Trigonal Al3GaSe6 from first principles

Al3GaSe6 was modelled from In3GaO6 (R3; itself made from In2O3 by substitution) by replacing In by Al, then replacing O by Se.

The geometry is from PBEsol (Quantum ESPRESSO, 50 Ry cutoff) under symmetry constraints. Single-point runs followed with the hybrid PBE0@PBE (GPAW). Values from the machine-learned potential MACE-MPA-0 follow a separate relaxation.

Computing times, on virtual CPUs of a shared server
Method | k-points | One run
PBEsol (Quantum ESPRESSO) | 5×5×5 | 3.1 min on 2 CPUs
r2SCAN (VASP) | 5×5×5 | not given
PBE0@PBE (GPAW) | 3×3×3 | not given
MACE-MPA-0 | n/a | under 1 s on 1 CPU
One run is the wall time to compute the 10-atom cell from scratch, at fixed geometry with those k-points, plus any analysis of its bands, orbitals and charges, which differs between methods.

The PBE0@PBE k-mesh misses a band edge, which was reached by a step of 0.22 eV along the PBEsol bands. In PBEsol, the valence edge lies off the points of symmetry and was only roughly located, which at times puts the hole mass 10% or more off.

The crystal is trigonal (R3). Its primitive cell in extended XYZ format, in Å:
10
Lattice="3.2077 1.852 5.7777 -3.2077 1.852 5.7777 0 -3.704 5.7777" pbc="T T T"
Se -2.226 -0.154 7.203
Se 0.98 2.005 7.203
Se 1.246 -1.851 7.203
Se 2.206 0.198 10.101
Se -1.274 1.811 10.101
Se -0.931 -2.009 10.101
Ga 0 0 14.804
Al 0 0 11.319
Al 0 0 6.049
Al 0 0 2.58

Property | Method and value
Band gap (eV) | PBEsol gives 0.61, PBE0@PBE gives 2.13
Formation energy (eV/atom) | PBEsol gives −0.704, MACE-MPA-0 gives −0.671
Volume per atom (Å³) | PBEsol gives 20.59, MACE-MPA-0 gives 21.24
Bulk modulus (GPa) | MACE-MPA-0 gives 66
Harmonic-mean electron mass (m_e) | PBEsol gives 0.072
Harmonic-mean hole mass (m_e) | PBEsol gives 0.47

In PBEsol the gap is indirect; the valence edge is mainly Se p; the conduction edge is mainly Al s, Se s and Ga s.

At 0 K, MACE-MPA-0 finds no imaginary vibration in a supercell of 80 atoms.